Relaxed structures: SrNi2Zn3

In SrNi2Zn3, a fraction x of the Zn atoms was replaced by Mg. Every composition used one cell of 12 atoms with 6 of these sites, and the atoms and the lattice relaxed.

SrNi2Zn3 (P6/mmm), relaxed in PBEsol (our DFT code):
{"group": "P6/mmm", "cell": {"a": 5.376, "c": 3.846}, "sites": [["Ni", "2c", "1/3", "2/3", 0], ["Sr", "1a", 0, 0, 0], ["Zn", "3g", 0, 0.5, 0.5]]}

SrNi2Zn3 (P6/mmm), relaxed in BLYP (VASP):
{"group": "P6/mmm", "cell": {"a": 5.646, "c": 3.928}, "sites": [["Ni", "2c", "1/3", "2/3", 0], ["Sr", "1a", 0, 0, 0], ["Zn", "3g", 0, 0.5, 0.5]]}

SrNi2Zn3 (P6/mmm), relaxed in r2SCAN-L (VASP):
{"group": "P6/mmm", "cell": {"a": 5.444, "c": 3.886}, "sites": [["Ni", "2c", "1/3", "2/3", 0], ["Sr", "1a", 0, 0, 0], ["Zn", "3g", 0, 0.5, 0.5]]}

SrNi2Zn3 (P6/mmm), relaxed in HSE06 (our DFT code):
{"group": "P6/mmm", "cell": {"a": 5.514, "c": 3.855}, "sites": [["Ni", "2c", "1/3", "2/3", 0], ["Sr", "1a", 0, 0, 0], ["Zn", "3g", 0, 0.5, 0.5]]}

Sr2Ni4MgZn5 (Cmmm), relaxed in PBEsol (our DFT code):
{"group": "Cmmm", "cell": {"a": 5.382, "b": 9.518, "c": 7.779}, "sites": [["Mg", "2b", 0, 0.5, 0], ["Ni", "8n", 0, 0.3206, 0.2541], ["Sr", "4k", 0, 0, 0.2568], ["Zn", "2c", 0, 0.5, 0.5], ["Zn", "4e", 0.25, 0.25, 0], ["Zn", "4f", 0.25, 0.25, 0.5]]}

Sr2Ni4MgZn5 (Cmmm), relaxed in BLYP (VASP):
{"group": "Cmmm", "cell": {"a": 5.682, "b": 9.845, "c": 7.945}, "sites": [["Mg", "2b", 0, 0.5, 0], ["Ni", "8n", 0, 0.3245, 0.2534], ["Sr", "4k", 0, 0, 0.2554], ["Zn", "2c", 0, 0.5, 0.5], ["Zn", "4e", 0.25, 0.25, 0], ["Zn", "4f", 0.25, 0.25, 0.5]]}

Sr2Ni4MgZn5 (Cmmm), relaxed in r2SCAN-L (VASP):
{"group": "Cmmm", "cell": {"a": 5.459, "b": 9.58, "c": 7.849}, "sites": [["Mg", "2b", 0, 0.5, 0], ["Ni", "8n", 0, 0.3223, 0.2538], ["Sr", "4k", 0, 0, 0.2559], ["Zn", "2c", 0, 0.5, 0.5], ["Zn", "4e", 0.25, 0.25, 0], ["Zn", "4f", 0.25, 0.25, 0.5]]}

Sr2Ni4Mg3Zn3 (Cmmm), unstable to distortion according to a learned potential, relaxed in PBEsol (our DFT code):
{"group": "Cmmm", "cell": {"a": 5.616, "b": 9.571, "c": 7.925}, "sites": [["Mg", "2c", 0, 0.5, 0.5], ["Mg", "4e", 0.25, 0.25, 0], ["Ni", "8n", 0, 0.3323, 0.2562], ["Sr", "4k", 0, 0, 0.2568], ["Zn", "2b", 0, 0.5, 0], ["Zn", "4f", 0.25, 0.25, 0.5]]}

Sr2Ni4Mg3Zn3 (Cmmm), unstable to distortion according to a learned potential, relaxed in BLYP (VASP):
{"group": "Cmmm", "cell": {"a": 5.858, "b": 9.894, "c": 8.079}, "sites": [["Mg", "2c", 0, 0.5, 0.5], ["Mg", "4e", 0.25, 0.25, 0], ["Ni", "8n", 0, 0.3322, 0.2542], ["Sr", "4k", 0, 0, 0.2557], ["Zn", "2b", 0, 0.5, 0], ["Zn", "4f", 0.25, 0.25, 0.5]]}

Sr2Ni4Mg3Zn3 (Cmmm), unstable to distortion according to a learned potential, relaxed in r2SCAN-L (VASP):
{"group": "Cmmm", "cell": {"a": 5.663, "b": 9.634, "c": 8.006}, "sites": [["Mg", "2b", 0, 0.5, 0], ["Mg", "4f", 0.25, 0.25, 0.5], ["Ni", "8n", 0, 0.3331, 0.2446], ["Sr", "4k", 0, 0, 0.2442], ["Zn", "2c", 0, 0.5, 0.5], ["Zn", "4e", 0.25, 0.25, 0]]}

Sr2Ni4Mg3Zn3 (Cmmm), unstable to distortion according to a learned potential, relaxed in HSE06 (our DFT code):
{"group": "Cmmm", "cell": {"a": 5.753, "b": 9.793, "c": 7.908}, "sites": [["Mg", "2c", 0, 0.5, 0.5], ["Mg", "4e", 0.25, 0.25, 0], ["Ni", "8n", 0, 0.3323, 0.2556], ["Sr", "4k", 0, 0, 0.2557], ["Zn", "2b", 0, 0.5, 0], ["Zn", "4f", 0.25, 0.25, 0.5]]}

Sr2Ni4Mg5Zn (Cmmm), unstable to distortion according to a learned potential, relaxed in PBEsol (our DFT code):
{"group": "Cmmm", "cell": {"a": 5.84, "b": 9.922, "c": 8.02}, "sites": [["Mg", "2c", 0, 0.5, 0.5], ["Mg", "4e", 0.25, 0.25, 0], ["Mg", "4f", 0.25, 0.25, 0.5], ["Ni", "8n", 0, 0.3515, 0.2422], ["Sr", "4k", 0, 0, 0.2445], ["Zn", "2b", 0, 0.5, 0]]}

Sr2Ni4Mg5Zn (Cmmm), unstable to distortion according to a learned potential, relaxed in BLYP (VASP):
{"group": "Cmmm", "cell": {"a": 6.022, "b": 10.345, "c": 8.033}, "sites": [["Mg", "2c", 0, 0.5, 0.5], ["Mg", "4e", 0.25, 0.25, 0], ["Mg", "4f", 0.25, 0.25, 0.5], ["Ni", "8n", 0, 0.3439, 0.2445], ["Sr", "4k", 0, 0, 0.2458], ["Zn", "2b", 0, 0.5, 0]]}

Sr2Ni4Mg5Zn (Cmmm), unstable to distortion according to a learned potential, relaxed in r2SCAN-L (VASP):
{"group": "Cmmm", "cell": {"a": 5.868, "b": 9.985, "c": 8.055}, "sites": [["Mg", "2b", 0, 0.5, 0], ["Mg", "4e", 0.25, 0.25, 0], ["Mg", "4f", 0.25, 0.25, 0.5], ["Ni", "8n", 0, 0.3482, 0.257], ["Sr", "4k", 0, 0, 0.2543], ["Zn", "2c", 0, 0.5, 0.5]]}

SrNi2Mg3 (P6/mmm), relaxed in r2SCAN (our DFT code):
{"group": "P6/mmm", "cell": {"a": 5.99, "c": 3.974}, "sites": [["Mg", "3g", 0, 0.5, 0.5], ["Ni", "2c", "1/3", "2/3", 0], ["Sr", "1a", 0, 0, 0]]}

SrNi2Mg3 (P6/mmm), relaxed in PBEsol (our DFT code):
{"group": "P6/mmm", "cell": {"a": 5.923, "c": 3.974}, "sites": [["Mg", "3g", 0, 0.5, 0.5], ["Ni", "2c", "1/3", "2/3", 0], ["Sr", "1a", 0, 0, 0]]}

SrNi2Mg3 (P6/mmm), relaxed in BLYP (VASP):
{"group": "P6/mmm", "cell": {"a": 6.118, "c": 3.989}, "sites": [["Mg", "3g", 0, 0.5, 0.5], ["Ni", "2c", "1/3", "2/3", 0], ["Sr", "1a", 0, 0, 0]]}

SrNi2Mg3 (P6/mmm), relaxed in r2SCAN-L (VASP):
{"group": "P6/mmm", "cell": {"a": 5.944, "c": 4.002}, "sites": [["Mg", "3g", 0, 0.5, 0.5], ["Ni", "2c", "1/3", "2/3", 0], ["Sr", "1a", 0, 0, 0]]}

SrNi2Mg3 (P6/mmm), relaxed in HSE06 (our DFT code):
{"group": "P6/mmm", "cell": {"a": 6.037, "c": 3.946}, "sites": [["Mg", "3g", 0, 0.5, 0.5], ["Ni", "2c", "1/3", "2/3", 0], ["Sr", "1a", 0, 0, 0]]}
